Relaxed structures: Hf3Sn

In Hf3Sn, every Sn atom was replaced by Si or Pb. Each began in the structure of Hf3Sn, and the atoms and the lattice relaxed within its symmetry.

Hf3Si (Cmcm), unstable to distortion according to a learned potential, relaxed in r2SCAN (VASP):
{"group": "Cmcm", "cell": {"a": 5.834, "b": 10.867, "c": 4.821}, "sites": [["Hf", "4c", 0, 0.1878, 0.75], ["Hf", "8g", 0.2494, 0.425, 0.75], ["Si", "4c", 0, 0.3373, 0.25]]}

Hf3Si (Cmcm), unstable to distortion according to a learned potential, relaxed in PBEsol (VASP):
{"group": "Cmcm", "cell": {"a": 5.806, "b": 10.703, "c": 4.816}, "sites": [["Hf", "4c", 0, 0.1859, 0.75], ["Hf", "8g", 0.2495, 0.424, 0.75], ["Si", "4c", 0, 0.3362, 0.25]]}

Hf3Si (Cmcm), unstable to distortion according to a learned potential, relaxed in BEEF-vdW (VASP):
{"group": "Cmcm", "cell": {"a": 5.893, "b": 10.844, "c": 4.859}, "sites": [["Hf", "4c", 0, 0.1853, 0.75], ["Hf", "8g", 0.249, 0.4235, 0.75], ["Si", "4c", 0, 0.3362, 0.25]]}

Hf3Pb (Cmcm), held on the lattice of Hf3Sn, relaxed in r2SCAN (VASP):
{"group": "Cmcm", "cell": {"a": 6.14, "b": 10.986, "c": 5.071}, "sites": [["Hf", "4c", 0, 0.1743, 0.75], ["Hf", "8g", 0.2437, 0.0761, 0.25], ["Pb", "4c", 0, 0.3323, 0.25]]}

Hf3Pb (Cmcm), held on the lattice of Hf3Sn, relaxed in PBEsol (VASP):
{"group": "Cmcm", "cell": {"a": 6.133, "b": 10.804, "c": 5.04}, "sites": [["Hf", "4c", 0, 0.1689, 0.75], ["Hf", "8g", 0.2447, 0.0789, 0.25], ["Pb", "4c", 0, 0.3326, 0.25]]}
